Relaxed structures: Mn2Sb2Te5

A uniaxial stress strained Mn2Sb2Te5 along [11-20]. Positive strain is tensile. Indices refer to the conventional cell of the ordered crystal (P-3m1). The atoms and the rest of the lattice relaxed, so that the only stress is the imposed one.

Mn2Sb2Te5 (P-3m1), -0.75% uniaxial strain along [11-20], spin-polarized, relaxed in PBE+D3(BJ) (VASP):
{"group": "C2/m", "cell": {"a": 7.183, "b": 4.109, "c": 16.735, "beta": 90.2}, "sites": [["Mn", "4i", 0.1664, 0.5, 0.9047], ["Sb", "4i", 0.0001, 0, 0.6879], ["Te", "2a", 0, 0, 0], ["Te", "4i", 0.1667, 0.5, 0.5822], ["Te", "4i", 0.1673, 0.5, 0.1877]]}

Mn2Sb2Te5 (P-3m1), +0.75% uniaxial strain along [11-20], spin-polarized, relaxed in PBE+D3(BJ) (VASP):
{"group": "C2/m", "cell": {"a": 7.16, "b": 4.171, "c": 16.644, "beta": 90.19}, "sites": [["Mn", "4i", 0.167, 0.5, 0.0957], ["Sb", "4i", 0, 0, 0.6875], ["Te", "2a", 0, 0, 0], ["Te", "4i", 0.1661, 0.5, 0.812], ["Te", "4i", 0.1667, 0.5, 0.4179]]}

Mn2Sb2Te5 (P-3m1), +1.5% uniaxial strain along [11-20], spin-polarized, relaxed in PBE+D3(BJ) (VASP):
{"group": "C2/m", "cell": {"a": 7.147, "b": 4.202, "c": 16.597, "beta": 90.39}, "sites": [["Mn", "4i", 0.1672, 0.5, 0.0958], ["Sb", "4i", 0.0001, 0, 0.3127], ["Te", "2a", 0, 0, 0], ["Te", "4i", 0.1655, 0.5, 0.8119], ["Te", "4i", 0.1667, 0.5, 0.4181]]}

Mn2Sb2Te5 (P-3m1), +1.5% uniaxial strain along [11-20], other dimensions held, spin-polarized, relaxed in PBE+D3(BJ) (VASP):
{"group": "C2/m", "cell": {"a": 7.171, "b": 4.202, "c": 16.691, "beta": 90.0}, "sites": [["Mn", "4i", 0.1671, 0.5, 0.0958], ["Sb", "4i", 0.0016, 0, 0.688], ["Te", "2a", 0, 0, 0], ["Te", "4i", 0.1644, 0.5, 0.4167], ["Te", "4i", 0.1659, 0.5, 0.8122]]}
